Relaxed structures: TaNbC2

Biaxial strain was applied to TaNbC2 in the (0001) plane. Positive strain is tensile. The atoms and the rest of the lattice relaxed, so that the only stress is the imposed one.

TaNbC2 (P-6), -1.2% biaxial strain in the (0001) plane, relaxed in PBEsol (VASP):
{"group": "P-6", "cell": {"a": 5.183, "c": 6.062}, "sites": [["C", "6l", 0.0788, 0.3333, 0.2523], ["Nb", "1a", 0, 0, 0], ["Nb", "1b", 0, 0, 0.5], ["Nb", "1c", "1/3", "2/3", 0], ["Ta", "1d", "1/3", "2/3", 0.5], ["Ta", "2i", "2/3", "1/3", 0.2351]]}

TaNbC2 (P-6), +1.2% biaxial strain in the (0001) plane, relaxed in PBEsol (VASP):
{"group": "P-6", "cell": {"a": 5.309, "c": 5.946}, "sites": [["C", "6l", 0.0689, 0.3334, 0.2528], ["Nb", "1a", 0, 0, 0], ["Nb", "1b", 0, 0, 0.5], ["Nb", "1c", "1/3", "2/3", 0], ["Ta", "1d", "1/3", "2/3", 0.5], ["Ta", "2i", "2/3", "1/3", 0.2351]]}

TaNbC2 (P-6), +2.4% biaxial strain in the (0001) plane, relaxed in PBEsol (VASP):
{"group": "P-6", "cell": {"a": 5.372, "c": 5.888}, "sites": [["C", "6l", 0.0646, 0.3335, 0.2532], ["Nb", "1a", 0, 0, 0], ["Nb", "1b", 0, 0, 0.5], ["Nb", "1c", "1/3", "2/3", 0], ["Ta", "1d", "1/3", "2/3", 0.5], ["Ta", "2i", "2/3", "1/3", 0.2351]]}

TaNbC2 (P-6), +2.4% biaxial strain in the (0001) plane, other dimensions held, relaxed in PBEsol (VASP):
{"group": "P-6", "cell": {"a": 5.372, "c": 6.006}, "sites": [["C", "6l", 0.0666, 0.3335, 0.2535], ["Nb", "1a", 0, 0, 0], ["Nb", "1b", 0, 0, 0.5], ["Nb", "1c", "1/3", "2/3", 0], ["Ta", "1d", "1/3", "2/3", 0.5], ["Ta", "2i", "2/3", "1/3", 0.2327]]}
